Cs2AsP2 (C2/m)

This crystal was built from Cs2As3 (Fmmm) by replacing 66.7% of the As by P in an ordered pattern.

Structure relaxed by HSE06 in the program VASP. Also run on that structure: G0W0@r2SCAN (VASP). Relaxed separately: r2SCAN (VASP) and the machine-learned potential PET-OMat-S.

Computing times, on virtual CPUs of a shared Intel Xeon server
Method | k-points | One run
HSE06 (VASP) | 3×3×3 | not given
r2SCAN (VASP) | 4×4×4 | not given
rSCAN (GPAW) | 4×4×4 | 5 min on 4 CPUs
PBE0 (VASP) | 2×2×2 | not given
G0W0@r2SCAN (VASP) | 2×2×2 | not given
evGW0@r2SCAN (VASP) | 2×2×2 | not given
PET-OMat-S | n/a | under 1 s on 1 CPU
One run is the wall time to compute the 10-atom cell from scratch, at fixed geometry with those k-points, plus any analysis of its bands, orbitals and charges, which differs between methods. Semilocal runs correct the energies, forces and stresses of HSE06 (VASP) for a coarse k-mesh, and a single run's time leaves them out.

The G0W0@r2SCAN gap is rough, as its basis and k-mesh aren't fully converged. The formation energy's elemental references include orthorhombic P. The HSE06 k-mesh is coarse, which can put its gap about 0.05 eV off.

data_Cs2AsP2
_symmetry_space_group_name_H-M 'C2/m'
_symmetry_Int_Tables_number 12
_cell_length_a 9.591
_cell_length_b 10.264
_cell_length_c 9.055
_cell_angle_alpha 90
_cell_angle_beta 120.96
_cell_angle_gamma 90
loop_
_atom_site_label
_atom_site_fract_x
_atom_site_fract_y
_atom_site_fract_z
P1 0.6478 0 0.2872
P2 0.7693 0 0.1445
As1 0.372 0 0.1475
Cs1 0 0.2417 0.5
Cs2 0 0.2226 0

Property | Method and value
Band gap (eV) | HSE06 gives 1.29, G0W0@r2SCAN gives 1.92, r2SCAN gives 0.90
Formation energy (eV/atom) | HSE06 gives −0.492, r2SCAN gives −0.586, PET-OMat-S gives −0.463
Volume per atom (Å³) | HSE06 gives 38.22, r2SCAN gives 37.85, PET-OMat-S gives 39.36
Bulk modulus (GPa) | PET-OMat-S gives 12
Harmonic-mean electron mass (m_e) | r2SCAN gives 0.597
Harmonic-mean hole mass (m_e) | r2SCAN gives 0.79

In HSE06 the gap is direct. The self-consistent evGW0@r2SCAN in the program VASP gives a band gap of 1.97 eV. Local-orbital PBEsol+D3(BJ) in the program SIESTA disagrees on the volume per atom, giving 33.56 Å³.

At 0 K, PBEsol in the program GPAW finds it unstable, with imaginary vibration at the zone centre (down to 49i cm⁻¹).